Computed properties of V2Cu2AlIn (P4/nmm)

This crystal was built from VCuAl (P4/nmm) by making a 2 + 2 superlattice of Al and In (001) planes.

Method
Structure relaxed by r2SCAN in the program VASP. Relaxed separately: PBEsol (GPAW) and the machine-learned potential PET-OMat-S.

Computing times, on virtual CPUs of a shared Intel Xeon server
Method | k-points | One run
r2SCAN (VASP) | 10×10×2 | not given
r2SCAN (GPAW) | 10×10×2 | 5.8 min on 8 CPUs
PBEsol (GPAW) | 10×10×2 | 2.2 min on 8 CPUs
OFR2 (VASP) | 10×10×2 | not given
PET-OMat-S | n/a | under 1 s on 1 CPU
One run is the wall time to compute the 12-atom cell from scratch, at fixed geometry with those k-points, plus any analysis of its bands, orbitals and charges, which differs between methods.

The density of states is a broadened average over interpolated bands, and can be 20% or more from the value at the Fermi level itself. The k-mesh alone can make changes of about 3% in the density of states, so its trend here is hardly resolved.

Properties
Method | Formation energy (eV/atom) | Volume per atom (Å³) | Bulk modulus (GPa) | Density of states within 0.4 eV of E_F (states/eV per atom)
r2SCAN | −0.095 | 14.30 | n/a | 0.52
PBEsol | −0.086 | 14.12 | n/a | 0.58
PET-OMat-S | −0.063 | 14.63 | 126 | n/a

It has no band gap in r2SCAN, and the states at the Fermi level are mainly V d.

Stability
At 0 K, PET-OMat-S finds it unstable, with imaginary vibration in a supercell of 48 atoms (down to 25i cm⁻¹).

Structure
The crystal is tetragonal (P4/nmm). Its primitive cell in POSCAR format:
V2Cu2AlIn
1.0
3.123 0 0
0 3.123 0
0 0 17.5937
In Al V Cu
2 2 4 4
Direct
0.5 0 0.3632
0 0.5 0.6368
0.5 0 0.8772
0 0.5 0.1228
0.5 0 0.0314
0.5 0 0.5301
0 0.5 0.4699
0 0.5 0.9686
0.5 0 0.1966
0.5 0 0.7283
0 0.5 0.2717
0 0.5 0.8034